Crystal record: Mg2Mn5GeC2 (P4/mbm)

The starting structure is that of Mg2Ir5B2Ge (P4/mbm), with Ir replaced by Mn, and B replaced by C.

VASP relaxed the atoms and the lattice in PBE, with PBE PAW potentials (C, Mg, Mn_pv, Ge_d), a 520 eV cutoff, Gaussian smearing of 0.1 eV and 3×3×9 k-points along the computed cell's own vectors. The spins are collinear and spin–orbit coupling is left out, so no moment has an orbital part. An atom's moment is the part within a sphere round it, so the atoms' moments needn't add up to the cell's. In a test, such moments on V to Ni lay typically 0.2 to 0.4 μB from measured ordered moments. In a test, a search of spin orders like the one below ended with antiparallel spins for three in four known antiferromagnets, and with parallel ones for seven in eight ferromagnets.

Computing times, on virtual CPUs of a shared server
Method | k-points | Work | Runs | Total CPU time
PBE (VASP) | 3×3×9 | 1 cell of 20 atoms, relaxed | 5 | 91 min
A total includes any relaxation, mostly from another method's geometry, and further runs for band edges, spin states, other properties or references, whose cells and meshes can differ.

The PBE formation energy is against the pure elements, each relaxed by the same method, and has no fitted corrections. In a test on known compounds, such values lay typically 0.05 eV per atom from measured enthalpies, and over 0.18 in one case of ten. It doesn't show whether the crystal is stable against other compounds.

The crystal is tetragonal (P4/mbm). Its 20-atom cell in JSON:
{"lattice_angstrom": [[9.0172, 0.0, 0.0], [0.0, 9.0172, 0.0], [0.0, 0.0, 2.8018]], "species": ["C", "C", "C", "C", "Mg", "Mg", "Mg", "Mg", "Mn", "Mn", "Mn", "Mn", "Mn", "Mn", "Mn", "Mn", "Mn", "Mn", "Ge", "Ge"], "fractional": [[0.1238, 0.6238, 0.0], [0.8762, 0.3762, 0.0], [0.3762, 0.1238, 0.0], [0.6238, 0.8762, 0.0], [0.3185, 0.8185, 0.0], [0.6815, 0.1815, 0.0], [0.1815, 0.3185, 0.0], [0.8185, 0.6815, 0.0], [0.0, 0.5, 0.5], [0.5, 0.0, 0.5], [0.5655, 0.727, 0.5], [0.4345, 0.273, 0.5], [0.9345, 0.227, 0.5], [0.0655, 0.773, 0.5], [0.727, 0.4345, 0.5], [0.273, 0.5655, 0.5], [0.227, 0.0655, 0.5], [0.773, 0.9345, 0.5], [0.5, 0.5, 0.0], [0.0, 0.0, 0.0]]}

Spin moments in μB, in the same order of atoms:
PBE: −0.10 −0.10 −0.10 −0.10 −0.02 −0.02 −0.02 −0.02 1.72 1.72 1.74 1.74 1.74 1.74 1.74 1.74 1.74 1.74 −0.07 −0.07

Net spin moment of the 20-atom cell: PBE gives 17.06 μB
Formation energy: PBE gives 0.015 eV/atom
Volume: PBE gives 11.39 Å³ per atom

In PBE the state given has parallel spins, and no gap or one of under 0.1 eV. Its spins started with sizes of 4 μB on Mn. The crystal was first relaxed from a start with parallel spins, and two other patterns of signs were then tried at that geometry. The first state is the one given. The nearest other had antiparallel spins that cancel, and lay 42 meV per atom of Mn above it. An order that wasn't tried may lie lower. The relaxation kept the symmetry of the atoms and their starting spins. Any distortions of under 0.02 Å were then averaged out.